Relaxed structures: CoV2Se4

Films of CoV2Se4 with (010) faces were cut to different thicknesses. Each has the bulk's composition, and bare surfaces. Indices refer to the conventional cell of the ordered crystal (C2/m). The in-plane lattice was held at the bulk's, and all atoms relaxed.

CoV2Se4 (C2/m), relaxed in PBEsol (Quantum ESPRESSO):
{"group": "C2/m", "cell": {"a": 12.465, "b": 3.327, "c": 6.018, "beta": 116.24}, "sites": [["Co", "2a", 0, 0, 0], ["Se", "4i", 0.0998, 0, 0.4389], ["Se", "4i", 0.136, 0.5, 0.975], ["V", "4i", 0.242, 0.5, 0.6842]]}

The (010) surface of CoV2Se4 (C2/m), 5.0 Å film, spin-polarized, relaxed in PBEsol (Quantum ESPRESSO):
21
Lattice="11.1915 0 0 -0.272 6.0119 0 0 0 16.3291" pbc="T T F"
Se 7.068 1.482 6.18
Se 3.851 4.53 6.18
Se 1.439 0.725 6.392
Se 9.481 5.287 6.392
Co 5.46 3.006 6.865
V 2.718 2.664 7.056
V 8.201 3.348 7.056
Co 0 0 8.165
V 8.381 0.285 8.165
Se 4.505 1.413 8.165
Se 9.981 2.173 8.165
Se 0.939 3.839 8.165
Se 6.415 4.599 8.165
V 2.539 5.727 8.165
V 2.718 2.664 9.273
V 8.201 3.348 9.273
Co 5.46 3.006 9.464
Se 1.439 0.725 9.937
Se 9.481 5.287 9.937
Se 7.068 1.482 10.149
Se 3.851 4.53 10.149

The (010) surface of CoV2Se4 (C2/m), 6.7 Å film, relaxed in PBEsol (Quantum ESPRESSO):
28
Lattice="11.1915 0 0 -0.272 6.0119 0 0 0 17.9937" pbc="T T F"
Se 1.551 0.918 6.274
Se 6.908 1.33 6.287
Se 4.011 4.682 6.287
Se 9.369 5.094 6.274
Co 5.46 3.006 6.833
V 2.724 2.847 7.059
V 8.196 3.165 7.059
Co 0 0 7.899
V 8.295 0.219 8.116
Se 9.917 2.021 8.12
Se 1.003 3.991 8.12
V 2.624 5.793 8.116
Se 4.295 1.853 8.358
Se 6.624 4.159 8.358
Se 1.165 1.153 9.636
Se 9.755 4.859 9.636
Se 6.735 0.985 9.874
V 8.356 2.787 9.878
V 2.563 3.225 9.878
Se 4.185 5.027 9.874
Co 5.46 3.006 10.094
V 2.736 0.159 10.935
V 8.183 5.853 10.935
Co 0 0 11.16
Se 9.743 1.676 11.707
Se 3.909 2.088 11.72
Se 7.01 3.924 11.72
Se 1.177 4.336 11.707

The (010) surface of CoV2Se4 (C2/m), 8.3 Å film, relaxed in PBEsol (Quantum ESPRESSO):
35
Lattice="11.1915 0 0 -0.272 6.0119 0 0 0 19.6582" pbc="T T F"
Se 6.904 1.322 6.227
Se 4.016 4.69 6.227
Se 1.456 0.907 6.34
Se 9.464 5.105 6.34
Co 5.46 3.006 6.855
V 2.641 2.916 6.974
V 8.279 3.096 6.974
Co 0 0 8.09
V 8.335 0.359 8.056
V 2.585 5.653 8.056
Se 4.171 1.807 8.234
Se 10.004 2.083 8.178
Se 0.915 3.929 8.178
Se 6.748 4.205 8.234
Se 1.412 0.902 9.829
Se 6.786 1.029 9.829
V 8.395 2.758 9.829
Co 5.46 3.006 9.829
V 2.525 3.254 9.829
Se 4.134 4.983 9.829
Se 9.507 5.11 9.829
Se 4.171 1.807 11.425
Se 6.748 4.205 11.425
Se 10.004 2.083 11.48
Se 0.915 3.929 11.48
Co 0 0 11.568
V 8.335 0.359 11.602
V 2.585 5.653 11.602
V 2.641 2.916 12.684
V 8.279 3.096 12.684
Co 5.46 3.006 12.803
Se 1.456 0.907 13.318
Se 9.464 5.105 13.318
Se 6.904 1.322 13.431
Se 4.016 4.69 13.431
